Magnetic moments of Ag2TlVO4 (Pmn21)

The starting structure is that of NaLi2AsO4 (Pmn21), with As replaced by V, Li replaced by Ag, and Na replaced by Tl.

VASP relaxed the atoms and the lattice in PBE+U, with PBE PAW potentials (O, V_pv, Ag, Tl_d), a 520 eV cutoff, Gaussian smearing of 0.05 eV, U = 3.25 eV on V d and 3×4×4 k-points along the computed cell's own vectors. r2SCAN was run once at that geometry, with no U, from the same starting spins. The spins are collinear and spin–orbit coupling is left out, so no moment has an orbital part. An atom's moment is the part within a sphere round it, so the atoms' moments needn't add up to the cell's.

Computing times, on virtual CPUs of a shared server
Method | k-points | Work | Runs | Total CPU time
PBE+U (VASP) | 3×4×4 | 1 cell of 16 atoms, relaxed | 4 | 48 min
r2SCAN (VASP) | 3×4×4 | 1 cell of 16 atoms, fixed geometry | 1 | 32 min
A total includes any relaxation, mostly from another method's geometry, and further runs for band edges, spin states, other properties or references, whose cells and meshes can differ.

The PBE+U formation energy is against the pure elements, each relaxed by the same method but with no U on V. It includes the fitted corrections of Wang et al. (2021) that the Materials Project uses: −0.687 eV for each O and −1.700 eV for each V. In a test on known compounds, such values lay typically 0.05 eV per atom from measured enthalpies, and over 0.18 in one case of ten. It doesn't show whether the crystal is stable against other compounds.

Net spin moment of the 16-atom cell: PBE+U gives 0.00 μB, r2SCAN gives 0.01 μB
Formation energy: PBE+U gives −1.390 eV/atom
Volume: PBE+U gives 16.58 Å³ per atom

In PBE+U the state given has no atom with a moment of 0.1 μB or more, and a gap at the computed k-points. Its spins started with sizes of 3 μB on V. The crystal was first relaxed from a start with parallel spins, and one other pattern of signs was then tried at that geometry. That ended with much the same moments as the first. An order that wasn't tried may lie lower. The relaxation kept the symmetry of the atoms and their starting spins. Any distortions of under 0.02 Å were then averaged out.

The crystal is orthorhombic, Pmn21 (No. 31), with a = 8.002 Å, b = 5.738 Å, c = 5.777 Å. These and the sites are of the conventional cell, and the computed one has 16 atoms.

Element | Site | Position | Spin moment in PBE+U (μB) | Spin moment in r2SCAN (μB)
O | 2a | 0, 0.9215, 0.9923 | 0.00 | 0.00
O | 2a | 0, 0.3276, 0.6961 | 0.00 | 0.00
O | 4b | 0.1761, 0.3402, 0.1303 | 0.00 | 0.00
V | 2a | 0, 0.2334, 0.9909 | 0.00 | 0.00
Ag | 4b | 0.2503, 0.7475, 0.0309 | 0.00 | 0.00
Tl | 2a | 0, 0.7715, 0.5183 | 0.00 | 0.00